Relaxed structures: Hf3Si

The outermost plane of Hf on both faces of a (100) film of Hf3Si was replaced by Ti, Mn or Zr. The film has 32 atoms in its cell. They relaxed, at the in-plane lattice that an earlier step gave it.

A (100) film of Hf3Si, about 11 Å thick, relaxed in PBEsol:
32
Lattice="10.778 0 0 0 5.3246 0 0 0 23.1754" pbc="T T F"
Hf 9.161 1.299 6.625
Si 8.564 3.899 6.6
Hf 4.445 0.193 7.329
Hf 6.249 2.7 7.486
Hf 0.225 4.075 7.76
Hf 2.991 2.668 8.135
Si 0.434 1.429 8.316
Hf 7.291 0.011 8.529
Hf 8.798 2.625 9.244
Si 4.923 4.116 9.437
Hf 2.331 5.278 9.611
Hf 5.049 1.439 10.064
Hf 9.892 5.17 10.42
Hf 1.19 2.709 10.643
Si 7.618 1.142 11.163
Hf 6.892 3.845 11.259
Hf 3.886 3.845 11.916
Si 3.16 1.142 12.013
Hf 9.588 2.709 12.532
Hf 0.886 5.17 12.755
Hf 5.729 1.439 13.111
Hf 8.447 5.278 13.564
Si 5.855 4.116 13.738
Hf 1.98 2.625 13.931
Hf 3.487 0.011 14.646
Si 10.344 1.429 14.859
Hf 7.787 2.668 15.04
Hf 10.553 4.075 15.416
Hf 4.529 2.7 15.689
Hf 6.333 0.193 15.846
Hf 1.617 1.299 16.55
Si 2.214 3.899 16.576

A (100) film of Hf3Si, about 11 Å thick, relaxed in r2SCAN:
32
Lattice="10.778 0 0 0 5.3246 0 0 0 23.1754" pbc="T T F"
Si 8.57 3.897 6.524
Hf 9.173 1.308 6.551
Hf 4.438 0.171 7.276
Hf 6.243 2.701 7.425
Hf 0.22 4.086 7.714
Hf 3.004 2.671 8.076
Si 0.442 1.439 8.26
Hf 7.305 0 8.493
Hf 8.792 2.62 9.212
Si 4.927 4.114 9.408
Hf 2.329 5.28 9.59
Hf 5.049 1.435 10.043
Hf 9.893 5.18 10.411
Hf 1.185 2.702 10.626
Si 7.611 1.145 11.154
Hf 6.888 3.848 11.259
Hf 3.89 3.848 11.917
Si 3.167 1.145 12.022
Hf 9.593 2.702 12.549
Hf 0.885 5.18 12.764
Hf 5.729 1.435 13.133
Hf 8.449 5.28 13.585
Si 5.851 4.114 13.767
Hf 1.986 2.62 13.963
Hf 3.473 0 14.682
Si 10.336 1.439 14.916
Hf 7.774 2.671 15.099
Hf 10.557 4.086 15.461
Hf 4.535 2.701 15.75
Hf 6.34 0.171 15.899
Hf 1.605 1.308 16.625
Si 2.208 3.897 16.652

A (100) film of Hf3Si, about 11 Å thick, with Ti for the outermost Hf, spin-polarized, relaxed in PBEsol:
32
Lattice="10.778 0 0 0 5.3246 0 0 0 22.9759" pbc="T T F"
Si 8.572 3.866 6.541
Ti 9.118 1.292 6.667
Hf 4.426 0.183 7.233
Hf 6.245 2.698 7.373
Hf 0.216 4.089 7.653
Hf 2.994 2.673 8.038
Si 0.42 1.441 8.205
Hf 7.304 0.014 8.431
Hf 8.801 2.623 9.153
Si 4.928 4.114 9.337
Hf 2.326 5.283 9.505
Hf 5.054 1.437 9.962
Hf 9.897 5.178 10.314
Hf 1.185 2.714 10.543
Si 7.619 1.144 11.071
Hf 6.894 3.85 11.162
Hf 3.884 3.85 11.814
Si 3.159 1.144 11.905
Hf 9.593 2.714 12.433
Hf 0.881 5.178 12.662
Hf 5.724 1.437 13.014
Hf 8.451 5.283 13.471
Si 5.85 4.114 13.639
Hf 1.977 2.623 13.823
Hf 3.474 0.014 14.545
Si 10.358 1.441 14.771
Hf 7.784 2.673 14.937
Hf 10.562 4.089 15.323
Hf 4.533 2.698 15.603
Hf 6.352 0.183 15.743
Ti 1.66 1.292 16.309
Si 2.206 3.866 16.435

A (100) film of Hf3Si, about 11 Å thick, with Ti for the outermost Hf, spin-polarized, relaxed in r2SCAN:
32
Lattice="10.778 0 0 0 5.3246 0 0 0 22.9759" pbc="T T F"
Si 8.569 3.854 6.47
Ti 9.095 1.261 6.603
Hf 4.386 0.148 7.182
Hf 6.209 2.713 7.286
Hf 0.23 4.108 7.585
Hf 2.999 2.685 7.988
Si 0.43 1.458 8.183
Hf 7.32 5.321 8.377
Hf 8.8 2.626 9.113
Si 4.932 4.118 9.312
Hf 2.321 5.292 9.487
Hf 5.054 1.436 9.941
Hf 9.89 5.175 10.305
Hf 1.18 2.721 10.546
Si 7.607 1.151 11.053
Hf 6.893 3.855 11.162
Hf 3.885 3.855 11.814
Si 3.171 1.151 11.923
Hf 9.598 2.721 12.43
Hf 0.888 5.175 12.671
Hf 5.724 1.436 13.035
Hf 8.457 5.292 13.489
Si 5.846 4.118 13.664
Hf 1.978 2.626 13.862
Hf 3.458 5.321 14.599
Si 10.348 1.458 14.793
Hf 7.779 2.685 14.988
Hf 10.548 4.108 15.391
Hf 4.569 2.713 15.69
Hf 6.392 0.148 15.794
Ti 1.683 1.261 16.373
Si 2.209 3.854 16.505

A (100) film of Hf3Si, about 11 Å thick, with Mn for the outermost Hf, spin-polarized, relaxed in PBEsol:
32
Lattice="10.778 0 0 0 5.3246 0 0 0 22.9759" pbc="T T F"
Si 8.571 3.819 6.572
Mn 9.169 1.333 6.789
Hf 4.428 0.148 7.228
Hf 6.245 2.69 7.374
Hf 0.217 4.124 7.641
Hf 3.012 2.669 8.035
Si 0.434 1.46 8.207
Hf 7.336 5.315 8.426
Hf 8.817 2.636 9.179
Si 4.942 4.106 9.341
Hf 2.334 5.289 9.491
Hf 5.072 1.424 9.957
Hf 9.902 5.184 10.324
Hf 1.175 2.73 10.538
Si 7.613 1.145 11.074
Hf 6.9 3.848 11.171
Hf 3.878 3.848 11.804
Si 3.165 1.145 11.902
Hf 9.602 2.73 12.438
Hf 0.875 5.184 12.652
Hf 5.706 1.424 13.019
Hf 8.444 5.289 13.485
Si 5.836 4.106 13.635
Hf 1.961 2.636 13.796
Hf 3.442 5.315 14.55
Si 10.344 1.46 14.769
Hf 7.766 2.669 14.94
Hf 10.561 4.124 15.335
Hf 4.533 2.69 15.602
Hf 6.35 0.148 15.747
Mn 1.609 1.333 16.187
Si 2.207 3.819 16.403

A (100) film of Hf3Si, about 11 Å thick, with Mn for the outermost Hf, spin-polarized, relaxed in r2SCAN:
32
Lattice="10.778 0 0 0 5.3246 0 0 0 22.9759" pbc="T T F"
Si 8.563 3.854 6.476
Mn 9.176 1.335 6.579
Hf 4.413 0.134 7.178
Hf 6.237 2.695 7.307
Hf 0.218 4.134 7.574
Hf 3.001 2.67 7.986
Si 0.423 1.465 8.195
Hf 7.341 5.301 8.391
Hf 8.807 2.634 9.136
Si 4.937 4.103 9.312
Hf 2.327 5.291 9.472
Hf 5.068 1.419 9.938
Hf 9.897 5.18 10.321
Hf 1.177 2.715 10.541
Si 7.605 1.145 11.059
Hf 6.893 3.848 11.165
Hf 3.885 3.848 11.811
Si 3.173 1.145 11.917
Hf 9.601 2.715 12.435
Hf 0.881 5.18 12.655
Hf 5.71 1.419 13.038
Hf 8.451 5.291 13.504
Si 5.841 4.103 13.664
Hf 1.971 2.634 13.84
Hf 3.437 5.301 14.585
Si 10.355 1.465 14.78
Hf 7.777 2.67 14.989
Hf 10.56 4.134 15.402
Hf 4.541 2.695 15.669
Hf 6.365 0.134 15.798
Mn 1.602 1.335 16.397
Si 2.215 3.854 16.5

A (100) film of Hf3Si, about 11 Å thick, with Zr for the outermost Hf, relaxed in PBEsol:
32
Lattice="10.778 0 0 0 5.3246 0 0 0 22.9759" pbc="T T F"
Zr 9.189 1.29 6.473
Si 8.554 3.89 6.514
Hf 4.434 0.196 7.231
Hf 6.231 2.709 7.384
Hf 0.221 4.068 7.668
Hf 2.99 2.672 8.034
Si 0.432 1.424 8.224
Hf 7.292 0.018 8.421
Hf 8.789 2.619 9.13
Si 4.919 4.122 9.34
Hf 2.328 5.278 9.521
Hf 5.047 1.443 9.965
Hf 9.889 5.166 10.316
Hf 1.19 2.71 10.543
Si 7.618 1.145 11.058
Hf 6.894 3.847 11.156
Hf 3.884 3.847 11.82
Si 3.16 1.145 11.918
Hf 9.588 2.71 12.433
Hf 0.889 5.166 12.66
Hf 5.731 1.443 13.011
Hf 8.45 5.278 13.455
Si 5.858 4.122 13.636
Hf 1.989 2.619 13.846
Hf 3.486 0.018 14.554
Si 10.346 1.424 14.752
Hf 7.788 2.672 14.941
Hf 10.557 4.068 15.308
Hf 4.547 2.709 15.592
Hf 6.344 0.196 15.745
Zr 1.589 1.29 16.503
Si 2.224 3.89 16.462

A (100) film of Hf3Si, about 11 Å thick, with Zr for the outermost Hf, relaxed in r2SCAN:
32
Lattice="10.778 0 0 0 5.3246 0 0 0 22.9759" pbc="T T F"
Zr 9.21 1.299 6.385
Si 8.556 3.889 6.439
Hf 4.423 0.173 7.179
Hf 6.219 2.713 7.321
Hf 0.217 4.078 7.625
Hf 3.001 2.675 7.976
Si 0.439 1.433 8.171
Hf 7.308 0.007 8.384
Hf 8.779 2.614 9.092
Si 4.923 4.12 9.311
Hf 2.326 5.281 9.502
Hf 5.047 1.439 9.942
Hf 9.889 5.175 10.309
Hf 1.186 2.705 10.527
Si 7.61 1.148 11.048
Hf 6.89 3.848 11.155
Hf 3.888 3.848 11.821
Si 3.168 1.148 11.928
Hf 9.592 2.705 12.449
Hf 0.889 5.175 12.667
Hf 5.731 1.439 13.034
Hf 8.452 5.281 13.474
Si 5.854 4.12 13.665
Hf 1.999 2.614 13.883
Hf 3.47 0.007 14.591
Si 10.339 1.433 14.805
Hf 7.777 2.675 15
Hf 10.561 4.078 15.351
Hf 4.559 2.713 15.655
Hf 6.355 0.173 15.797
Si 2.222 3.889 16.537
Zr 1.568 1.299 16.591
